Relaxed structures: ScZr4N

One point defect at a time was put into ScZr4N: Zr vacancy (14-fold site); Zr interstitial. The perfect cell has 36 atoms. Its lattice was held, and the atoms relaxed.

A neutral Zr vacancy (14-fold site) in ScZr4N (P-1), 36-atom cell, relaxed in r2SCAN:
35
Lattice="1.5095 -5.6216 -6.0042 -5.7097 2.8108 -6.0207 8.7286 2.8108 -5.9877" pbc="T T T"
Sc 4.185 -0.456 -16.486
Zr 6.465 -0.377 -14.033
Sc 3.445 0.496 -13.535
Zr 0.387 -0.331 -13.083
Zr 4.605 -2.404 -12.329
Zr 4.648 3.239 -12.283
N 6.636 -1.418 -12.027
N -0.61 1.355 -12.025
Zr 1.401 2.415 -11.665
Zr 5.719 0.364 -11.006
Sc 2.621 -0.453 -10.519
Zr -0.45 0.282 -10.052
Zr 6.816 -2.448 -10.038
Zr 3.868 -3.205 -9.331
Zr -3.355 -0.437 -9.319
Zr 3.841 2.357 -9.322
N 5.879 1.385 -9.017
N -1.339 4.201 -9.023
N -1.361 -1.386 -8.948
Zr 0.673 -2.323 -8.687
Zr 7.921 0.436 -8.678
Zr 0.651 3.197 -8.654
Zr 4.952 -0.383 -7.989
Zr -2.289 2.483 -7.887
Sc 1.866 0.475 -7.489
Zr -1.153 -0.401 -6.965
Zr 6.035 2.407 -7.016
Zr 3.068 -2.385 -6.369
N -2.065 1.401 -5.976
Zr -0.075 -3.239 -5.71
Zr -0.119 2.417 -5.662
Zr 4.193 0.341 -4.963
Sc 1.157 -0.48 -4.489
Zr -1.983 0.375 -4.026
Sc 0.317 0.529 -1.608

A neutral Zr vacancy (14-fold site) in ScZr4N (P-1), 36-atom cell, relaxed in PBEsol:
35
Lattice="1.4952 -5.5674 -5.9198 -5.6218 2.7836 -5.9274 8.6123 2.7837 -5.9121" pbc="T T T"
Sc 4.127 -0.456 -16.259
Zr 6.389 -0.397 -13.861
Sc 3.399 0.487 -13.341
Zr 0.386 -0.355 -12.863
Zr 4.539 -2.365 -12.14
Zr 4.588 3.22 -12.105
N 6.553 -1.398 -11.857
N -0.582 1.351 -11.85
Zr 1.416 2.371 -11.517
Zr 5.65 0.381 -10.874
Sc 2.596 -0.439 -10.371
Zr 6.73 -2.406 -9.87
Zr -0.445 0.3 -9.885
Zr 3.808 -3.185 -9.188
Zr -3.301 -0.443 -9.186
Zr 3.79 2.339 -9.172
N 5.811 1.38 -8.889
N -1.31 4.162 -8.895
N -1.336 -1.389 -8.824
Zr 0.677 -2.306 -8.587
Zr 7.839 0.45 -8.576
Zr 0.675 3.178 -8.546
Zr 4.903 -0.395 -7.905
Zr -2.234 2.428 -7.82
Sc 1.849 0.463 -7.387
Zr 5.962 2.372 -6.892
Zr -1.128 -0.425 -6.837
Zr 3.018 -2.346 -6.271
N -2.036 1.399 -5.897
Zr -0.055 -3.217 -5.642
Zr -0.099 2.384 -5.593
Zr 4.144 0.359 -4.928
Sc 1.145 -0.461 -4.419
Zr -1.95 0.395 -3.949
Sc 0.329 0.516 -1.559

A neutral Zr interstitial in ScZr4N (P-1), 36-atom cell, relaxed in r2SCAN:
37
Lattice="1.5095 -5.6216 -6.0042 -5.7097 2.8108 -6.0207 8.7286 2.8108 -5.9877" pbc="T T T"
Sc 4.041 -0.394 -16.292
N 0 -1.345 -14.79
Zr 6.433 -0.372 -13.751
Sc 3.32 0.525 -13.333
Zr 0.158 -0.296 -12.823
Zr 4.563 -2.458 -12.206
Zr 4.522 3.329 -12.115
N 6.559 -1.37 -11.761
N -0.709 1.478 -11.809
Zr 1.319 2.424 -11.52
Zr -1.598 -2.445 -10.776
Zr 5.613 0.428 -10.779
Sc 2.65 -0.636 -10.587
Zr -0.657 0.348 -9.859
Zr 6.635 -2.325 -9.768
Zr 3.688 -3.271 -9.118
Zr -3.474 -0.464 -9.086
Zr 3.982 2.645 -9.141
N -1.41 -1.421 -8.785
Sc 1.699 1.151 -8.757
N 5.807 1.447 -8.762
Zr 0.676 -2.268 -8.483
Zr 7.735 0.401 -8.404
Zr 0.586 3.583 -8.391
Zr 4.699 -0.283 -7.782
Zr -2.32 2.471 -7.767
Zr -1.287 -0.379 -6.812
Zr 6.004 2.483 -6.753
Sc 1.674 0.228 -6.479
Zr 2.967 -2.392 -6.019
N -2.153 1.413 -5.782
Zr -0.159 2.44 -5.489
Zr -0.161 -3.115 -5.435
Zr 4.159 0.43 -4.721
Sc 1.026 -0.561 -3.88
Zr -1.917 0.415 -3.788
Zr 0.315 0.537 -1.157

A neutral Zr interstitial in ScZr4N (P-1), 36-atom cell, relaxed in PBEsol:
37
Lattice="1.4952 -5.5674 -5.9198 -5.6218 2.7836 -5.9274 8.6123 2.7837 -5.9121" pbc="T T T"
Sc 4.03 -0.292 -16.117
Zr 6.327 -0.39 -13.632
Sc 3.302 0.579 -13.13
Zr 0.239 -0.257 -12.606
Zr 4.493 -2.439 -12.029
Zr 4.452 3.369 -11.997
N 6.449 -1.336 -11.641
N -0.643 1.505 -11.614
Zr 1.361 2.396 -11.284
Zr -1.482 -2.395 -10.674
Zr 5.493 0.419 -10.665
Sc 2.527 -0.571 -10.382
Zr 6.547 -2.276 -9.656
Zr -0.593 0.398 -9.645
Zr 3.878 2.642 -9.106
Zr -3.43 -0.463 -8.981
Zr 3.661 -3.164 -8.929
N 5.658 -4.064 -8.66
N -1.388 -1.402 -8.69
N 5.701 1.443 -8.667
Zr 0.625 -2.337 -8.43
Zr 0.649 3.639 -8.353
Zr 7.613 0.391 -8.301
Sc 1.698 1.201 -8.283
Zr 4.645 -0.263 -7.661
Zr -2.214 2.484 -7.688
Zr 1.782 -4.991 -7.051
Zr -1.335 -0.42 -6.721
Zr 5.918 2.473 -6.676
Sc 1.518 -0.354 -6.345
Zr 3.066 -2.487 -5.881
N -2.079 1.409 -5.727
Zr -0.014 2.259 -5.515
Zr -0.188 -3.029 -5.369
Zr 4.041 0.471 -4.709
Zr -1.89 0.388 -3.756
Sc 1.021 -0.529 -3.683
